Relaxed structures: V3CN2

One point defect at a time was put into V3CN2: C vacancy; V vacancy (next to 6 N). The perfect cell has 24 atoms. Its lattice was held, and the atoms relaxed.

A neutral C vacancy in V3CN2 (P-3m1), 24-atom cell, relaxed in PBE (Quantum ESPRESSO):
{"group": "P-3m1", "cell": {"a": 5.826, "c": 7.196}, "sites": [["C", "3f", 0, 0.5, 0.5], ["N", "2d", "1/3", "2/3", 0.1661], ["N", "6i", 0.1668, 0.3336, 0.8318], ["V", "1a", 0, 0, 0], ["V", "2d", "1/3", "2/3", 0.6458], ["V", "3e", 0, 0.5, 0], ["V", "6i", 0.1716, 0.3433, 0.3266]]}

A neutral V vacancy (next to 6 N) in V3CN2 (P-3m1), 24-atom cell, relaxed in PBE (Quantum ESPRESSO):
{"group": "P-3m1", "cell": {"a": 5.826, "c": 7.196}, "sites": [["C", "1b", 0, 0, 0.5], ["C", "3f", 0, 0.5, 0.5], ["N", "2d", "1/3", "2/3", 0.1679], ["N", "6i", 0.1706, 0.3412, 0.8347], ["V", "2d", "1/3", "2/3", 0.654], ["V", "3e", 0, 0.5, 0], ["V", "6i", 0.1595, 0.319, 0.3277]]}
